Crystal record: WTiO4 (P21/c)

The starting structure is that of TiO2 (P4_2/mnm), with 1/2 of the Ti replaced by W in one ordered arrangement.

Structure relaxed by PBEsol in the program GPAW. Relaxed separately: the machine-learned potential PET-OMat-S.

Computing times, on virtual CPUs of a shared server
Method | k-points | One run
PBEsol (GPAW) | 7×7×7 | 4.3 min on 8 CPUs
PET-OMat-S | n/a | under 1 s on 1 CPU
One run is the wall time to compute the 12-atom cell from scratch, at fixed geometry with those k-points, plus any analysis of its bands, orbitals and charges, which differs between methods.

The density of states is a broadened average over interpolated bands, and can be 20% or more from the value at the Fermi level itself.

The crystal is monoclinic (P21/c). Its primitive cell in POSCAR format:
WTiO4
1.0
5.555 0 -0.1833
0 4.7517 0
-2.4721 0 4.9941
O Ti W
8 2 2
Direct
0.8476 0.2946 0.1444
0.1524 0.7946 0.3556
0.8476 0.2054 0.6444
0.642 0.7114 0.3473
0.358 0.2886 0.6527
0.642 0.7886 0.8473
0.358 0.2114 0.1527
0.1524 0.7054 0.8556
0 0.5 0.5
0 0 0
0.5 0 0.5
0.5 0.5 0

At 0 K, PET-OMat-S finds it unstable, with imaginary vibration at the zone centre (down to 75i cm⁻¹).

Property | Method and value
Formation energy (eV/atom) | PBEsol gives −2.482
Volume per atom (Å³) | PBEsol gives 10.81, PET-OMat-S gives 11.58
Bulk modulus (GPa) | PET-OMat-S gives 207
Density of states within 0.4 eV of E_F (states/eV per atom) | PBEsol gives 0.53

It has no band gap in PBEsol, and the states at the Fermi level are mainly W d and Ti d.